Relaxed structures from a DFT study of interstitial P in AlAs (F-43m)

They can include metastable forms and reference structures, such as a clean host or a free molecule. Learned potentials proposed many of the starting structures, and made any amorphous part.

A periodic cell (Al27As27P, charge -3), relaxed in r2SCAN:
55
Lattice="-8.5181 0 8.5181 0 8.5181 8.5181 -8.5181 8.5181 0" pbc="T T T"
Al -2.881 2.884 0.044
Al -5.715 5.699 0.073
Al -5.702 2.866 2.843
Al -8.476 5.7 2.834
Al -5.707 8.474 2.845
Al -2.853 0.066 2.857
Al -0.043 2.878 2.878
As -4.279 4.292 4.274
As -7.135 7.129 4.275
As -9.945 9.96 4.28
Al -5.689 0.064 5.692
Al -8.506 2.882 5.662
Al -2.848 2.866 5.699
Al -5.705 5.716 5.703
Al -0.065 5.689 5.709
Al -8.552 8.515 5.723
Al -2.858 8.482 5.692
As -7.12 4.279 7.119
As -10 7.054 7.067
As -4.272 7.124 7.136
As -7.1 9.943 7.107
As -12.783 9.958 7.118
As -9.939 12.785 7.131
Al -8.54 0.062 8.52
Al -5.673 2.871 8.5
Al -8.522 5.731 8.541
Al -2.837 5.691 8.489
Al -11.344 8.514 8.516
Al -8.534 11.333 8.537
Al -5.722 8.507 8.561
As -12.742 12.791 9.77
As -9.944 4.283 9.946
As -12.793 7.129 9.933
As -4.277 9.958 9.946
As -7.132 12.788 9.934
As -9.944 15.66 9.943
As -7.04 7.037 10.028
As -9.958 9.939 9.971
As -15.621 9.977 9.965
Al -8.505 8.504 11.349
Al -11.368 5.713 11.363
Al -11.437 11.395 11.439
Al -14.061 14.073 11.515
As -9.764 12.817 12.732
As -9.938 7.123 12.794
As -12.807 9.701 12.78
As -7.116 9.959 12.786
P -12.76 12.667 12.826
As -15.807 12.799 12.845
As -12.783 15.821 12.798
Al -11.483 14.104 14.103
Al -14.142 11.398 14.154
As -9.981 9.99 15.604
As -15.638 15.655 15.634
As -12.848 12.819 15.827

A periodic cell (Al27As27P, charge -1), relaxed in r2SCAN:
55
Lattice="-8.5181 0 8.5181 0 8.5181 8.5181 -8.5181 8.5181 0" pbc="T T T"
Al -0.155 0.26 0.149
Al -8.501 11.335 2.838
As -4.23 4.229 4.23
As -7.074 7.072 4.206
As -9.923 9.904 4.233
Al -5.541 0.161 5.543
Al -8.5 2.877 5.647
Al -5.635 5.673 5.636
Al -8.499 8.477 5.642
Al -11.327 11.323 5.658
As -9.908 12.703 7.025
As -7.071 4.278 7.072
As -9.933 7.073 7.071
As -4.206 7.072 7.076
As -7.07 9.877 7.072
As -12.742 9.97 7.102
As -7.945 15.251 7.949
Al -5.646 2.876 8.501
Al -8.505 5.673 8.508
Al -11.348 8.492 8.494
Al -5.641 8.478 8.503
Al -8.488 11.318 8.488
Al -2.834 11.336 8.507
Al -11.28 14.155 8.473
As -9.917 4.236 9.921
As -12.778 7.062 9.879
As -7.069 7.074 9.937
As -9.912 9.902 9.913
As -4.23 9.903 9.927
As -7.022 12.698 9.905
As -12.737 12.78 9.922
As -15.56 10 9.95
As -9.981 15.598 9.984
Al -11.333 5.663 11.334
Al -14.17 8.487 11.308
Al -11.328 11.329 11.328
Al -5.655 11.321 11.328
Al -8.468 14.153 11.277
Al -8.494 8.493 11.351
Al -14.185 14.153 11.375
Al -11.348 17.006 11.354
As -12.742 9.898 12.741
As -7.102 9.97 12.745
As -9.919 12.779 12.733
As -12.714 15.587 12.719
As -9.88 7.062 12.78
As -15.619 12.698 12.752
Al -11.31 8.489 14.171
Al -14.166 11.308 14.171
Al -16.913 14.218 14.229
Al -11.367 14.151 14.186
P -14.775 15.22 14.774
As -9.954 10.003 15.56
As -12.742 12.695 15.621
Al -14.224 14.217 16.909

A periodic cell (Al27As27P, charge +1), relaxed in r2SCAN:
55
Lattice="-8.5181 0 8.5181 0 8.5181 8.5181 -8.5181 8.5181 0" pbc="T T T"
Al -2.864 2.846 0.048
Al -5.714 5.678 0.046
Al -8.524 8.534 0.104
Al -0.018 2.899 2.918
Al -2.859 5.715 2.86
Al -5.773 8.419 3.058
As -4.291 4.28 4.24
As -9.905 9.875 4.173
As -7.22 6.992 4.322
Al -2.703 2.886 5.484
Al -5.724 5.682 5.66
Al -8.578 8.483 5.712
Al -2.836 8.502 5.778
Al -5.71 11.345 5.761
As -12.552 9.892 6.767
As -7.264 4.339 6.994
As -10.021 7.085 7.121
As -4.316 7.072 7.119
As -7.157 9.911 7.116
As -9.913 12.768 7.06
Al -5.408 3.121 7.747
Al -2.834 5.648 8.433
Al -11.432 8.538 8.539
Al -5.726 8.511 8.535
Al -8.557 11.333 8.531
Al -8.585 5.711 8.558
As -13.734 10.332 9.627
As -9.996 9.933 9.944
As -4.297 9.927 9.941
As -12.839 12.772 9.942
As -7.147 12.761 9.941
As -9.995 15.556 9.939
As -9.954 4.272 9.977
As -12.857 7.125 9.99
As -7.154 7.111 9.953
P -15.848 9.747 10.349
Al -2.888 8.485 11.332
Al -5.709 11.355 11.348
Al -5.78 5.676 11.367
Al -8.575 8.525 11.371
Al -11.458 11.26 11.391
Al -8.6 14.12 11.367
As -12.804 15.563 12.738
As -9.961 7.119 12.823
As -7.132 9.94 12.763
As -10.047 12.727 12.771
As -12.824 9.887 12.915
As -15.624 12.795 12.854
Al -5.697 8.497 14.121
Al -8.498 5.753 14.248
Al -8.603 11.31 14.155
Al -11.415 14.164 14.215
As -9.931 9.945 15.699
As -12.813 12.779 15.676
As -15.588 15.7 15.683

A periodic cell (Al27As27P, charge +3), relaxed in r2SCAN:
55
Lattice="-8.5181 0 8.5181 0 8.5181 8.5181 -8.5181 8.5181 0" pbc="T T T"
Al -0.161 2.79 2.793
Al -2.899 5.639 2.825
Al -5.762 8.354 2.778
As -4.301 4.228 4.228
As -7.16 7.057 4.255
As -9.989 9.9 4.255
Al -2.895 2.823 5.64
Al -5.698 5.637 5.632
Al -8.571 8.483 5.662
Al -0.118 5.76 5.769
Al -2.748 8.395 5.76
Al -5.73 11.334 5.805
As -7.159 4.263 7.051
As -9.984 7.075 7.069
As -4.312 7.078 7.068
As -12.8 9.892 7.055
As -7.157 9.881 7.093
As -9.957 12.719 7.072
Al -5.746 2.789 8.351
Al -2.73 5.769 8.387
Al -8.572 5.664 8.479
Al -11.394 8.482 8.48
Al -5.701 8.509 8.509
Al -0.042 8.458 8.475
Al -8.524 11.331 8.513
Al -2.887 11.327 8.516
Al -5.714 14.144 8.509
As -9.99 4.26 9.897
As -12.802 7.062 9.892
As -7.156 7.091 9.875
P -15.649 9.905 9.913
As -9.944 9.877 9.878
As -4.291 9.914 9.916
As -7.118 12.741 9.922
As -12.76 12.772 9.852
As -9.939 15.613 9.953
Al -5.719 5.797 11.326
Al -8.525 8.505 11.331
Al -2.884 8.511 11.331
As -14.194 11.338 11.319
Al -11.226 11.326 11.312
Al -5.708 11.319 11.334
Al -8.53 14.143 11.327
As -9.965 7.073 12.718
As -7.125 9.911 12.747
As -12.79 9.862 12.774
As -15.7 12.767 12.788
As -9.956 12.772 12.768
As -12.784 15.604 12.764
Al -5.709 8.5 14.148
Al -8.53 11.326 14.146
Al -11.386 14.175 14.175
As -9.944 9.953 15.613
As -12.787 12.768 15.607
As -15.606 15.61 15.616

A periodic cell (Al27As27P, charge -2, atomic moments summing to 0.5 μB), relaxed in r2SCAN:
55
Lattice="-8.5181 0 8.5181 0 8.5181 8.5181 -8.5181 8.5181 0" pbc="T T T"
Al -2.853 2.869 0.075
Al -5.728 5.696 0.109
Al -5.719 8.449 2.848
Al -2.831 0.098 2.853
Al -2.837 5.685 2.857
As -4.278 4.27 4.274
As -7.162 7.094 4.27
As -9.91 9.98 4.279
Al -5.721 0.096 5.703
Al -2.839 2.857 5.697
Al -5.719 5.687 5.689
Al -2.841 8.449 5.688
Al -8.54 8.521 5.724
Al -8.496 14.189 5.697
As -7.159 4.271 7.093
As -9.988 7.08 7.091
As -4.292 7.107 7.111
As -7.084 9.947 7.104
As -12.783 9.96 7.117
As -9.905 12.782 7.099
Al -2.827 5.685 8.447
Al -8.546 0.041 8.525
Al -5.706 2.858 8.47
Al -8.524 5.723 8.545
Al -11.357 8.521 8.527
Al -8.529 11.326 8.534
Al -5.71 8.512 8.55
As -12.757 12.785 9.724
As -9.973 15.651 9.931
As -9.91 4.271 9.975
As -12.776 7.113 9.955
As -7.047 7.058 10.005
As -9.964 9.941 9.967
As -15.611 9.954 9.955
As -4.285 9.962 9.95
As -7.163 12.787 9.967
Al -8.512 8.507 11.347
Al -17.005 11.392 11.404
Al -11.509 11.35 11.374
Al -5.716 11.376 11.369
Al -13.999 14.166 11.431
Al -8.562 14.205 11.36
As -9.906 7.085 12.795
As -12.8 9.706 12.781
As -7.159 9.98 12.793
As -15.636 12.795 12.825
P -12.737 12.771 12.815
As -9.93 12.817 12.751
As -12.787 15.893 12.803
Al -14.058 11.359 14.205
Al -8.584 11.399 14.178
Al -11.545 14.205 14.194
As -9.994 9.965 15.615
As -15.623 15.648 15.651
As -12.835 12.81 15.866

A periodic cell (Al27As27P, atomic moments summing to 0.5 μB), relaxed in r2SCAN:
55
Lattice="-8.5181 0 8.5181 0 8.5181 8.5181 -8.5181 8.5181 0" pbc="T T T"
Al -0.165 0.263 0.234
Al -8.51 11.334 2.829
As -4.234 4.244 4.225
As -7.074 7.08 4.215
As -9.93 9.908 4.226
Al -5.511 0.166 5.546
Al -5.644 5.671 5.641
Al -8.505 8.485 5.639
Al -11.341 11.322 5.639
Al -8.485 2.857 5.656
As -9.937 12.705 7.03
As -7.069 4.267 7.072
As -9.926 7.078 7.068
As -4.22 7.078 7.07
As -7.078 9.891 7.063
As -12.729 9.968 7.112
As -7.953 15.236 7.944
Al -5.648 2.87 8.498
Al -8.499 5.67 8.496
Al -11.325 8.498 8.496
Al -5.653 8.485 8.49
Al -8.501 11.321 8.469
Al -11.313 14.163 8.474
As -9.911 4.239 9.911
As -12.755 7.073 9.893
As -7.074 7.078 9.921
As -9.899 9.91 9.915
As -4.249 9.925 9.905
As -7.069 12.745 9.896
As -12.733 12.766 9.92
As -15.539 9.997 9.973
As -10.023 15.606 9.999
Al -11.317 5.657 11.339
Al -14.157 8.486 11.332
Al -8.486 8.49 11.344
Al -11.324 11.324 11.329
Al -5.651 11.353 11.314
Al -14.182 14.157 11.336
Al -8.499 14.181 11.314
Al -2.868 8.516 11.357
As -7.088 9.967 12.733
As -15.597 12.693 12.72
As -9.91 12.759 12.741
As -12.733 15.586 12.715
As -9.866 7.057 12.784
As -12.727 9.896 12.753
Al -11.306 8.478 14.177
Al -14.172 11.3 14.158
Al -16.942 14.129 14.184
Al -11.336 14.167 14.162
P -14.837 15.231 14.842
As -9.93 9.97 15.573
As -12.718 12.697 15.577
Al -11.338 11.337 17.021
Al -14.133 14.168 16.952

A periodic cell (Al27As27P, charge +2, atomic moments summing to 0.5 μB), relaxed in r2SCAN:
55
Lattice="-8.5181 0 8.5181 0 8.5181 8.5181 -8.5181 8.5181 0" pbc="T T T"
Al -2.869 2.838 0.031
Al -8.516 8.511 0.045
Al -2.853 5.686 2.865
Al -8.545 11.389 2.905
Al -5.777 8.377 3.05
As -4.312 4.274 4.242
As -9.953 9.894 4.208
As -7.256 7.015 4.327
Al -2.757 2.902 5.542
Al -5.728 5.7 5.645
Al -8.6 8.51 5.724
Al -2.831 8.481 5.75
Al -5.723 11.348 5.749
As -12.656 9.897 6.886
As -7.275 4.344 6.994
As -10.021 7.084 7.115
As -4.319 7.076 7.111
As -7.151 9.909 7.116
As -9.921 12.764 7.076
Al -5.381 3.275 7.844
Al -2.798 5.694 8.43
Al -5.721 8.515 8.535
Al -8.544 11.334 8.529
Al -5.723 14.175 8.54
Al -8.595 5.712 8.563
Al -11.395 8.497 8.554
As -13.585 10.262 9.7
As -7.151 7.106 9.939
As -9.982 9.93 9.943
As -4.299 9.934 9.937
As -7.15 12.766 9.943
As -9.977 15.594 9.947
As -9.958 4.252 9.964
As -12.858 7.097 9.979
As -12.808 12.802 9.954
P -15.785 9.753 10.252
Al -2.899 8.501 11.334
Al -5.718 11.35 11.34
Al -5.788 5.696 11.38
Al -8.567 8.506 11.369
Al -11.389 11.275 11.42
Al -8.601 14.131 11.353
As -9.96 7.098 12.807
As -7.142 9.941 12.754
As -15.628 12.774 12.825
As -10.028 12.755 12.789
As -12.808 15.587 12.753
As -12.83 9.893 12.882
Al -5.741 8.492 14.128
Al -8.512 5.712 14.222
Al -8.6 11.298 14.152
Al -11.428 14.175 14.217
As -9.943 9.938 15.675
As -12.811 12.769 15.657
As -15.606 15.652 15.652

A periodic cell (Al27As27P, charge +2, atomic moments summing to 0.5 μB), relaxed in r2SCAN:
55
Lattice="-8.5181 0 8.5181 0 8.5181 8.5181 -8.5181 8.5181 0" pbc="T T T"
Al -8.503 8.521 0.019
Al -5.782 8.423 2.741
Al -0.089 2.741 2.757
Al -2.893 5.635 2.814
As -4.303 4.226 4.22
As -7.148 7.056 4.229
As -9.988 9.897 4.233
Al -2.894 2.814 5.629
Al -5.708 5.636 5.629
Al -8.584 8.457 5.632
Al -0.133 5.785 5.78
Al -2.757 8.437 5.761
Al -5.74 11.31 5.801
As -7.131 4.236 7.062
As -9.989 7.043 7.051
As -4.316 7.087 7.056
As -12.806 9.894 7.052
As -7.184 9.864 7.084
As -9.978 12.735 7.062
Al -5.766 2.738 8.432
Al -2.736 5.791 8.388
Al -8.574 5.629 8.465
Al -11.409 8.454 8.457
Al -5.712 8.502 8.499
Al -8.549 11.327 8.494
Al -2.878 11.319 8.51
Al -5.722 14.148 8.501
As -12.721 12.759 9.731
As -9.979 4.236 9.907
As -12.813 7.055 9.893
As -7.168 7.079 9.868
P -15.649 9.906 9.91
As -9.956 9.859 9.857
As -4.301 9.908 9.911
As -7.137 12.734 9.905
As -9.931 15.624 9.935
Al -5.72 5.802 11.325
Al -8.538 8.499 11.327
Al -2.882 8.498 11.321
Al -11.232 11.309 11.302
Al -5.719 11.321 11.324
Al -8.54 14.148 11.321
As -13.917 11.701 11.623
As -9.983 7.085 12.722
As -7.131 9.905 12.741
As -12.787 9.769 12.772
As -9.951 12.75 12.758
As -15.818 12.762 12.83
As -12.791 15.602 12.767
Al -5.719 8.495 14.159
Al -8.529 11.319 14.164
Al -11.401 14.14 14.16
As -9.93 9.936 15.628
As -12.803 12.749 15.607
As -15.627 15.621 15.627

A periodic cell (Al27As27P, charge +1), relaxed in r2SCAN:
55
Lattice="-8.5181 0 8.5181 0 8.5181 8.5181 -8.5181 8.5181 0" pbc="T T T"
P -7.324 7.671 0.607
Al -0.09 2.796 2.834
Al -5.702 2.917 2.823
Al -8.521 5.767 2.755
As -4.247 4.304 4.243
As -7.112 7.14 4.218
As -10.003 9.932 4.266
Al -5.589 0.143 5.649
Al -8.507 2.888 5.642
Al -5.702 5.708 5.632
Al -2.9 8.502 5.639
Al -5.691 11.33 5.643
Al -2.803 2.931 5.68
Al -8.532 8.528 5.656
As -7.103 4.286 7.065
As -9.93 7.095 7.064
As -4.321 7.127 7.082
As -12.69 9.996 7.099
As -7.13 9.959 7.071
As -9.935 12.865 7.146
Al -5.67 2.852 8.427
Al -14.001 5.617 8.508
Al -3.004 5.641 8.508
Al -8.522 5.685 8.497
Al -11.28 8.537 8.504
Al -5.734 8.542 8.509
Al -8.505 11.392 8.506
Al -2.879 11.368 8.517
Al -0.785 8.574 8.711
As -9.932 4.245 9.907
As -12.634 7.092 9.926
As -7.13 7.113 9.928
As -15.546 9.942 9.904
As -9.907 9.98 9.933
As -4.327 9.983 9.926
As -7.087 12.847 9.881
As -12.866 12.728 9.952
As -10.359 15.528 10.159
Al -5.751 5.667 11.343
Al -14.126 8.47 11.32
Al -11.355 11.366 11.345
Al -11.277 5.678 11.378
Al -8.503 8.556 11.357
Al -3.073 8.575 11.481
As -12.782 9.939 12.736
As -9.924 12.81 12.727
As -9.9 7.139 12.799
As -7.088 9.993 12.769
As -15.66 12.739 12.758
As -12.893 15.576 12.833
Al -8.509 5.704 14.211
Al -11.348 14.191 14.17
As -10.034 10.011 15.525
As -12.734 12.712 15.548
As -15.287 15.537 15.48

A periodic cell (Al64As64P, charge -1), relaxed in r2SCAN:
129
Lattice="-11.3574 0 11.3574 0 11.3574 11.3574 -11.3574 11.3574 0" pbc="T T T"
Al -0.228 0.275 0.224
Al -5.684 2.847 2.844
Al -2.907 0.029 2.909
As -7.105 7.1 4.244
As -9.947 9.94 4.238
As -4.262 4.272 4.263
As -12.782 12.799 4.265
Al -5.629 0.012 5.631
Al -2.843 2.847 5.685
Al -8.517 2.867 5.674
Al -5.673 5.707 5.674
Al -8.517 8.527 5.659
Al -11.362 11.357 5.666
Al -8.508 14.182 5.674
Al -11.357 17.003 5.675
As -7.092 4.285 7.093
As -9.939 7.115 7.087
As -4.243 7.1 7.106
As -12.78 9.942 7.095
As -7.092 9.935 7.093
As -15.62 12.792 7.098
As -9.937 12.767 7.091
As -12.784 15.599 7.098
Al -8.354 0.159 8.355
Al -11.352 2.889 8.526
Al -5.673 2.867 8.518
Al -8.509 5.708 8.51
Al -11.359 8.524 8.516
Al -5.658 8.527 8.518
Al -14.209 11.357 8.514
Al -8.511 11.353 8.512
Al -11.356 14.186 8.517
Al -5.673 14.182 8.51
Al -14.206 16.998 8.529
Al -8.511 17.018 8.513
As -9.938 4.308 9.939
As -12.788 7.113 9.937
As -7.087 7.115 9.94
As -15.634 9.938 9.928
As -9.937 9.941 9.938
As -4.238 9.94 9.948
As -12.781 12.768 9.937
As -7.091 12.767 9.938
As -9.935 15.595 9.935
As -12.782 18.4 9.896
As -18.439 12.839 9.951
As -15.623 15.607 9.95
As -10.793 20.971 10.796
Al -17.053 11.357 11.346
Al -14.146 19.871 11.343
Al -14.228 2.893 11.367
Al -8.524 2.889 11.353
Al -11.367 5.708 11.369
Al -14.214 8.527 11.359
Al -8.515 8.524 11.361
Al -11.362 11.353 11.363
Al -5.665 11.357 11.363
Al -14.198 14.186 11.364
Al -8.516 14.187 11.357
Al -17.027 17.044 11.363
Al -11.355 17.025 11.356
Al -5.672 17.002 11.359
As -18.501 9.942 12.726
As -12.79 4.294 12.791
As -15.632 7.104 12.774
As -9.936 7.114 12.789
As -12.782 9.935 12.784
As -7.094 9.942 12.78
As -15.624 12.767 12.776
As -9.936 12.768 12.782
As -4.264 12.799 12.783
As -21.283 12.878 12.828
As -18.447 15.63 12.783
As -12.778 15.605 12.779
As -7.096 15.599 12.784
As -9.894 18.398 12.782
As -15.599 18.462 12.765
As -12.898 21.326 12.899
Al -11.341 19.87 14.145
Al -11.366 2.893 14.228
Al -14.209 5.71 14.212
Al -17.068 8.533 14.168
Al -11.357 8.527 14.216
Al -19.891 11.354 14.172
Al -14.204 11.353 14.205
Al -8.514 11.356 14.21
Al -17.035 14.192 14.197
Al -11.364 14.185 14.199
Al -19.869 17.042 14.203
Al -14.191 17.034 14.192
Al -8.527 16.998 14.206
Al -17.035 19.862 14.189
As -12.773 7.104 15.634
As -15.616 9.921 15.617
As -9.928 9.938 15.636
As -18.457 12.762 15.603
As -12.776 12.767 15.625
As -7.098 12.791 15.621
As -21.281 15.622 15.625
As -15.612 15.615 15.613
As -9.95 15.607 15.623
As -18.456 18.457 15.622
As -12.765 18.462 15.599
As -15.621 21.275 15.621
Al -17.028 11.354 17.028
Al -14.196 14.192 17.036
Al -17.033 17.029 17.035
Al -11.361 17.045 17.027
Al -14.187 19.863 17.035
Al -14.167 8.533 17.069
Al -11.346 11.358 17.055
Al -19.881 19.861 17.071
As -9.951 12.84 18.44
As -18.447 15.6 18.448
As -12.781 15.63 18.447
As -21.319 18.391 18.434
As -18.357 21.306 18.358
As -12.726 9.942 18.502
As -15.603 12.762 18.457
As -15.62 18.456 18.456
Al -14.172 11.354 19.891
Al -14.201 17.042 19.87
Al -22.617 19.9 19.929
Al -17.067 19.86 19.882
P -20.503 20.933 20.506
As -12.831 12.88 21.282
As -15.624 15.621 21.281
As -18.429 18.389 21.319
Al -19.926 19.899 22.616

A periodic cell (Al64As64P, charge +1), relaxed in r2SCAN:
129
Lattice="-11.3574 0 11.3574 0 11.3574 11.3574 -11.3574 11.3574 0" pbc="T T T"
Al -2.829 2.836 0.007
Al -5.68 5.679 0.003
Al -8.518 8.518 0.012
Al -11.335 11.369 0.061
Al -11.399 14.221 2.943
Al -8.576 11.245 3.037
As -4.238 4.258 4.233
As -7.092 7.103 4.235
As -12.781 12.73 4.264
As -9.99 9.815 4.356
Al -2.792 2.844 5.63
Al -5.648 5.7 5.634
Al -8.499 8.469 5.71
Al -11.375 11.319 5.712
Al -5.651 11.327 5.747
Al -8.516 14.177 5.738
As -7.08 4.28 7.033
As -15.527 12.734 6.979
As -9.975 7.094 7.064
As -4.241 7.1 7.089
As -12.805 9.902 7.109
As -7.097 9.909 7.125
As -9.955 12.752 7.116
As -12.758 15.615 7.087
Al -5.507 2.883 8.296
Al -8.51 5.729 8.415
Al -11.371 8.5 8.52
Al -5.653 8.507 8.522
Al -14.207 11.338 8.517
Al -8.521 11.339 8.529
Al -11.363 14.187 8.524
Al -5.675 14.186 8.538
Al -8.519 17.038 8.534
Al -14.15 17.059 8.498
Al -2.801 11.351 8.554
As -18.211 12.742 9.591
As -10.041 4.384 9.771
As -12.797 7.087 9.937
As -7.111 7.086 9.911
As -15.647 9.941 9.94
As -9.949 9.919 9.934
As -4.242 9.928 9.946
As -12.786 12.76 9.93
As -7.1 12.762 9.942
As -15.57 15.601 9.879
As -9.939 15.607 9.939
As -12.744 18.472 9.934
Al -8.225 3.123 10.573
Al -5.654 5.653 11.248
Al -14.213 8.523 11.345
Al -8.518 8.514 11.346
Al -14.196 14.178 11.348
Al -11.379 5.7 11.379
Al -11.365 11.345 11.353
Al -5.672 11.347 11.354
Al -17.07 11.38 11.352
Al -8.518 14.187 11.356
Al -11.356 17.024 11.356
Al -14.196 19.846 11.354
As -19.447 13.215 12.491
As -15.643 18.397 12.749
As -12.753 4.243 12.786
As -15.617 7.105 12.773
As -9.95 7.11 12.768
As -12.796 9.939 12.768
As -7.097 9.923 12.763
As -18.5 9.961 12.8
As -15.64 12.778 12.767
As -9.942 12.764 12.766
As -4.249 12.767 12.771
As -18.476 15.626 12.807
As -12.786 15.6 12.763
As -7.096 15.611 12.77
As -9.942 18.449 12.771
As -12.774 21.265 12.783
P -21.533 12.552 13.185
Al -14.183 5.689 14.188
Al -8.587 5.692 14.214
Al -17.032 8.532 14.19
Al -11.373 8.53 14.19
Al -5.691 8.481 14.166
Al -8.519 11.346 14.18
Al -14.214 11.354 14.189
Al -17.067 14.124 14.239
Al -11.364 14.18 14.182
Al -5.668 14.193 14.18
Al -14.228 16.982 14.187
Al -8.517 17.03 14.184
Al -11.38 19.823 14.207
Al -14.203 22.688 14.186
As -12.767 7.103 15.617
As -15.617 9.94 15.625
As -9.935 9.93 15.602
As -12.79 12.769 15.603
As -7.089 12.766 15.59
As -15.649 15.58 15.618
As -9.942 15.608 15.593
As -18.459 18.423 15.595
As -12.819 18.411 15.601
As -15.622 21.25 15.581
As -18.462 12.727 15.722
As -21.283 15.61 15.662
Al -14.182 8.526 17.037
Al -8.519 8.494 17.008
Al -11.364 11.348 17.01
Al -5.671 11.33 16.988
Al -14.218 14.17 17.028
Al -8.506 14.194 16.994
Al -17.049 17.01 17.04
Al -11.379 17.006 17.01
Al -14.214 19.845 17.029
Al -22.705 17.059 17.056
As -9.935 12.778 18.409
As -12.811 15.603 18.432
As -18.443 21.261 18.409
As -12.76 9.944 18.463
As -15.591 12.765 18.499
As -18.456 15.612 18.485
As -15.634 18.437 18.454
As -21.283 18.476 18.475
Al -8.507 11.344 19.782
Al -11.388 14.166 19.805
Al -14.213 17.02 19.873
Al -22.681 19.919 19.898
Al -17.043 19.865 19.872
As -12.729 12.787 21.328
As -15.613 15.609 21.311
As -18.459 18.462 21.306
As -21.247 21.363 21.322

A periodic cell (Al64As64P, charge +3), relaxed in r2SCAN:
129
Lattice="-11.3574 0 11.3574 0 11.3574 11.3574 -11.3574 11.3574 0" pbc="T T T"
Al -0.134 2.805 2.808
Al -2.865 5.678 2.847
Al -5.681 8.492 2.847
Al -8.561 11.216 2.8
As -4.266 4.261 4.26
As -7.098 7.092 4.26
As -9.962 9.915 4.277
As -12.8 12.756 4.276
Al -2.863 2.846 5.678
Al -5.679 5.678 5.679
Al -14.193 8.521 5.68
Al -8.511 8.493 5.677
Al -2.836 8.519 5.696
Al -11.372 11.345 5.688
Al -0.112 5.801 5.804
Al -5.551 11.24 5.804
Al -8.529 14.195 5.843
As -7.098 4.261 7.091
As -9.944 7.102 7.1
As -4.258 7.098 7.098
As -12.78 9.939 7.104
As -7.117 9.928 7.11
As -9.968 12.747 7.135
As -15.616 12.774 7.099
As -12.788 15.601 7.111
Al -5.68 2.846 8.493
Al -14.194 5.68 8.521
Al -8.511 5.679 8.492
Al -2.833 5.696 8.521
Al -17.036 8.521 8.522
Al -11.358 8.522 8.52
Al -5.66 8.52 8.52
Al -0.01 8.535 8.538
Al -2.817 11.343 8.538
Al -14.197 11.359 8.52
Al -11.361 14.204 8.55
Al -8.511 11.356 8.551
Al -5.676 14.192 8.555
Al -8.523 17.038 8.554
As -9.961 4.279 9.915
As -12.78 7.106 9.936
As -7.116 7.112 9.926
As -15.613 9.939 9.937
As -9.944 9.941 9.939
As -4.255 9.941 9.941
As -18.439 12.755 9.914
As -12.777 12.773 9.939
As -15.602 15.601 9.924
As -12.769 18.457 9.944
As -7.097 12.776 9.952
As -9.937 15.614 9.952
Al -8.555 2.803 11.219
Al -5.548 5.804 11.239
Al -11.373 5.688 11.344
Al -2.816 8.537 11.345
Al -17.03 11.345 11.345
Al -0.052 11.299 11.302
Al -14.197 8.521 11.358
Al -8.511 8.549 11.355
Al -11.353 11.363 11.362
Al -5.672 11.36 11.362
Al -14.165 14.204 11.354
Al -8.515 14.196 11.371
Al -2.865 14.195 11.357
Al -11.351 17.037 11.363
Al -5.685 17.03 11.368
Al -8.521 19.847 11.356
As -9.968 7.133 12.746
As -15.58 12.746 12.746
As -18.413 15.647 12.723
As -12.799 4.278 12.756
As -15.616 7.101 12.772
As -18.441 9.915 12.755
As -12.776 9.94 12.77
As -7.097 9.95 12.775
P -21.308 12.759 12.767
As -9.935 12.775 12.778
As -4.262 12.782 12.781
As -12.762 15.614 12.777
As -7.098 15.615 12.783
As -15.59 18.483 12.798
As -9.933 18.45 12.782
As -12.767 21.304 12.803
Al -8.525 5.837 14.194
Al -11.361 8.549 14.203
Al -5.674 8.554 14.194
Al -14.164 11.355 14.203
Al -8.514 11.367 14.2
Al -2.864 11.355 14.194
As -19.862 14.189 14.193
Al -16.868 14.193 14.189
Al -11.343 14.195 14.198
Al -5.685 14.197 14.199
Al -14.159 17.038 14.191
Al -8.517 17.026 14.198
Al -11.359 19.848 14.194
As -12.787 7.111 15.598
As -15.603 9.926 15.597
As -9.938 9.949 15.616
As -12.763 12.775 15.617
As -7.098 12.782 15.616
As -15.585 15.642 15.641
As -9.933 15.615 15.616
As -18.43 18.484 15.639
As -12.774 18.458 15.625
As -15.613 21.299 15.626
As -18.422 12.72 15.651
As -21.348 15.645 15.656
Al -8.519 8.553 17.038
Al -11.351 11.359 17.04
Al -5.684 11.366 17.03
Al -14.158 14.192 17.038
Al -8.516 14.196 17.028
Al -11.347 17.03 17.029
Al -17.021 17.051 17.052
As -12.773 9.941 18.458
As -15.589 12.802 18.481
As -9.933 12.781 18.45
As -18.432 15.64 18.487
As -12.774 15.627 18.457
As -21.272 18.483 18.48
As -15.608 18.465 18.464
As -18.445 21.299 18.457
Al -8.52 11.354 19.848
Al -11.358 14.195 19.848
As -12.767 12.807 21.304
As -15.615 15.627 21.298
As -18.447 18.457 21.298
As -21.267 21.302 21.302
